RuFe2Ni (P4/mmm)

The starting structure is that of CoFe (Pm-3m), with Co replaced by equal parts of Ru and Ni in one ordered arrangement.

Method
PBE: plane-wave DFT, gave the structure
MACE-MPA-0: machine-learned potential, relaxed for itself
r2SCAN: meta-GGA DFT, at the PBE geometry

Computing times, on virtual CPUs of a shared Intel Xeon (Granite Rapids) server
Method | k-points | One run
PBE | 13×13×7 | 70 s on 2 CPUs
r2SCAN | 13×13×7 | 1.9 min on 1 CPU
MACE-MPA-0 | n/a | under 1 s on 1 CPU
One run is the wall time to compute the 4-atom cell from scratch, at fixed geometry with those k-points, plus any analysis of its bands, orbitals and charges, which differs between methods.

The density of states is a broadened average over interpolated bands, and can be 20% or more from the value at the Fermi level itself. The Fermi velocity is from interpolated bands, which at times puts it 10 to 20% too low. Bulk RuFe2Ni was computed with parallel spins. At its relaxed geometry under PBE, one antiparallel start ends within 15 meV per magnetic atom, so the true order is left open.

Structure
The crystal is tetragonal (P4/mmm). Its primitive cell in extended XYZ format, in Å:
4
Lattice="2.9782 0 0 0 2.9782 0 0 0 5.5775" pbc="T T T"
Fe 0 0 4.248
Fe 0 0 1.33
Ni 1.489 1.489 0
Ru 1.489 1.489 2.789

Properties
Property | Method and value
Formation energy (eV/atom) | PBE gives 0.139, MACE-MPA-0 gives 0.117
Spin moment per atom (μB) | PBE gives 1.70, r2SCAN gives 2.08
Volume per atom (Å³) | PBE gives 12.37, MACE-MPA-0 gives 12.30
Bulk modulus (GPa) | PBE gives 149
Density of states at E_F (states/eV per atom) | PBE gives 1.67, r2SCAN gives 0.92
Shear modulus (GPa) | PBE gives 45
Highest phonon at Γ (cm⁻¹) | PBE gives 240, MACE-MPA-0 gives 208
Mean Fermi velocity (10⁵ m/s) | PBE gives 1.9, r2SCAN gives 2.5

It has no band gap in PBE, and the states at the Fermi level are mainly Fe d, Ru d and Ni d.

Stability
At 0 K, PBE finds no imaginary vibration at the zone centre, though MACE-MPA-0 finds almost no stiffness against one strain. In PBE it is unstable against its elements.